Relaxed structures: AuCuAl2

In AuCuAl2, every Au atom was replaced by Pd, Ag or Pt. Each began in the structure of AuCuAl2, and the atoms and the lattice relaxed within its symmetry.

PdCuAl2 (P-3m1), held on the lattice of AuCuAl2, relaxed in PBEsol (VASP):
{"group": "P-3m1", "cell": {"a": 3.845, "c": 5.145}, "sites": [["Al", "2d", "1/3", "2/3", 0.2537], ["Cu", "1b", 0, 0, 0.5], ["Pd", "1a", 0, 0, 0]]}
